Relaxed structures: Sc3InAlN5

In Sc3InAlN5, every Sc atom was replaced by Ga or Y. Each began in the structure of Sc3InAlN5, and the atoms and the lattice relaxed within its symmetry.

Ga3InAlN5 (Cm), unstable to distortion according to a learned potential, relaxed in r2SCAN (VASP):
{"group": "Cm", "cell": {"a": 10.039, "b": 2.896, "c": 7.665, "beta": 109.76}, "sites": [["Al", "2a", 0.2162, 0, 0.8225], ["Ga", "2a", 0.1254, 0.5, 0.4404], ["Ga", "2a", 0.3215, 0.5, 0.2337], ["Ga", "2a", 0.4185, 0, 0.6234], ["In", "2a", 0.0165, 0, 0.0241], ["N", "2a", 0.087, 0.5, 0.8486], ["N", "2a", 0.1891, 0, 0.2914], ["N", "2a", 0.2846, 0.5, 0.6814], ["N", "2a", 0.3591, 0, 0.0653], ["N", "2a", 0.4821, 0.5, 0.4693]]}

Ga3InAlN5 (Cm), unstable to distortion according to a learned potential, relaxed in PBE (VASP):
{"group": "Cm", "cell": {"a": 10.148, "b": 2.922, "c": 7.754, "beta": 109.42}, "sites": [["Al", "2a", 0.2167, 0, 0.823], ["Ga", "2a", 0.1264, 0.5, 0.4413], ["Ga", "2a", 0.3223, 0.5, 0.2342], ["Ga", "2a", 0.4197, 0, 0.6251], ["In", "2a", 0.0176, 0, 0.0258], ["N", "2a", 0.0867, 0.5, 0.8478], ["N", "2a", 0.1882, 0, 0.2901], ["N", "2a", 0.2834, 0.5, 0.6808], ["N", "2a", 0.3581, 0, 0.0636], ["N", "2a", 0.481, 0.5, 0.4683]]}

Y3InAlN5 (Cm), relaxed in PBE (VASP):
{"group": "Cm", "cell": {"a": 11.878, "b": 3.519, "c": 8.425, "beta": 126.98}, "sites": [["Al", "2a", 0.3174, 0.5, 0.1869], ["In", "2a", 0.0348, 0, 0.985], ["N", "2a", 0.1221, 0.5, 0.9207], ["N", "2a", 0.1695, 0, 0.3003], ["N", "2a", 0.3098, 0.5, 0.7172], ["N", "2a", 0.3606, 0, 0.1372], ["N", "2a", 0.4828, 0.5, 0.4899], ["Y", "2a", 0.0899, 0.5, 0.3814], ["Y", "2a", 0.2169, 0, 0.8069], ["Y", "2a", 0.3962, 0, 0.5745]]}

Ga3InAlN5 (Cm), held on the lattice of Sc3InAlN5, relaxed in r2SCAN (VASP):
{"group": "Cm", "cell": {"a": 10.491, "b": 3.155, "c": 7.7, "beta": 119.39}, "sites": [["Al", "2a", 0.3175, 0.5, 0.1971], ["Ga", "2a", 0.1185, 0.5, 0.3879], ["Ga", "2a", 0.1731, 0, 0.7657], ["Ga", "2a", 0.388, 0, 0.5624], ["In", "2a", 0.4986, 0.5, 0.9899], ["N", "2a", 0.1318, 0.5, 0.9288], ["N", "2a", 0.2027, 0, 0.3095], ["N", "2a", 0.2743, 0.5, 0.6911], ["N", "2a", 0.4176, 0, 0.1535], ["N", "2a", 0.4779, 0.5, 0.514]]}

Ga3InAlN5 (Cm), held on the lattice of Sc3InAlN5, relaxed in PBE (VASP):
{"group": "Cm", "cell": {"a": 10.54, "b": 3.17, "c": 7.733, "beta": 119.32}, "sites": [["Al", "2a", 0.3167, 0.5, 0.1972], ["Ga", "2a", 0.118, 0.5, 0.3873], ["Ga", "2a", 0.1737, 0, 0.7662], ["Ga", "2a", 0.3883, 0, 0.5628], ["In", "2a", 0.498, 0.5, 0.989], ["N", "2a", 0.1326, 0.5, 0.9298], ["N", "2a", 0.2031, 0, 0.3085], ["N", "2a", 0.2744, 0.5, 0.6914], ["N", "2a", 0.4171, 0, 0.1541], ["N", "2a", 0.4781, 0.5, 0.5139]]}
